Relaxed structures: WMoN2

A uniaxial stress strained WMoN2 along [11-20]. Positive strain is tensile. The atoms and the rest of the lattice relaxed, so that the only stress is the imposed one.

WMoN2 (P3m1), +1.2% uniaxial strain along [11-20], relaxed in PBEsol (VASP):
{"group": "Cm", "cell": {"a": 4.893, "b": 2.869, "c": 11.384, "beta": 90.01}, "sites": [["Mo", "2a", 0.0002, 0, 0.9979], ["Mo", "2a", 0.4991, 0.5, 0.7514], ["N", "2a", 0.1648, 0.5, 0.8719], ["N", "2a", 0.1649, 0.5, 0.6288], ["N", "2a", 0.335, 0, 0.3693], ["N", "2a", 0.335, 0, 0.1302], ["W", "2a", 0.0003, 0, 0.5019], ["W", "2a", 0.0007, 0, 0.2487]]}

WMoN2 (P3m1), +2.4% uniaxial strain along [11-20], relaxed in PBEsol (VASP):
{"group": "Cm", "cell": {"a": 4.876, "b": 2.903, "c": 11.356, "beta": 90.02}, "sites": [["Mo", "2a", 0.0004, 0, 0.9978], ["Mo", "2a", 0.4983, 0.5, 0.7515], ["N", "2a", 0.1631, 0.5, 0.872], ["N", "2a", 0.1632, 0.5, 0.6287], ["N", "2a", 0.3365, 0, 0.3693], ["N", "2a", 0.3367, 0, 0.1302], ["W", "2a", 0.0005, 0, 0.5019], ["W", "2a", 0.0013, 0, 0.2486]]}

WMoN2 (P3m1), +3.6% uniaxial strain along [11-20], relaxed in PBEsol (VASP):
{"group": "Cm", "cell": {"a": 4.86, "b": 2.937, "c": 11.327, "beta": 90.04}, "sites": [["Mo", "2a", 0.0005, 0, 0.9978], ["Mo", "2a", 0.4976, 0.5, 0.7515], ["N", "2a", 0.1614, 0.5, 0.8721], ["N", "2a", 0.1616, 0.5, 0.6285], ["N", "2a", 0.3381, 0, 0.3694], ["N", "2a", 0.3384, 0, 0.1302], ["W", "2a", 0.0007, 0, 0.5019], ["W", "2a", 0.0019, 0, 0.2486]]}

WMoN2 (P3m1), +3.6% uniaxial strain along [11-20], other dimensions held, relaxed in PBEsol (VASP):
{"group": "Cm", "cell": {"a": 4.911, "b": 2.937, "c": 11.41, "beta": 90.0}, "sites": [["Mo", "2a", 0.0005, 0, 0.0024], ["Mo", "2a", 0.498, 0.5, 0.2485], ["N", "2a", 0.1628, 0.5, 0.1281], ["N", "2a", 0.163, 0.5, 0.3716], ["N", "2a", 0.3366, 0, 0.6311], ["N", "2a", 0.3369, 0, 0.8692], ["W", "2a", 0.0007, 0, 0.4979], ["W", "2a", 0.0015, 0, 0.7513]]}
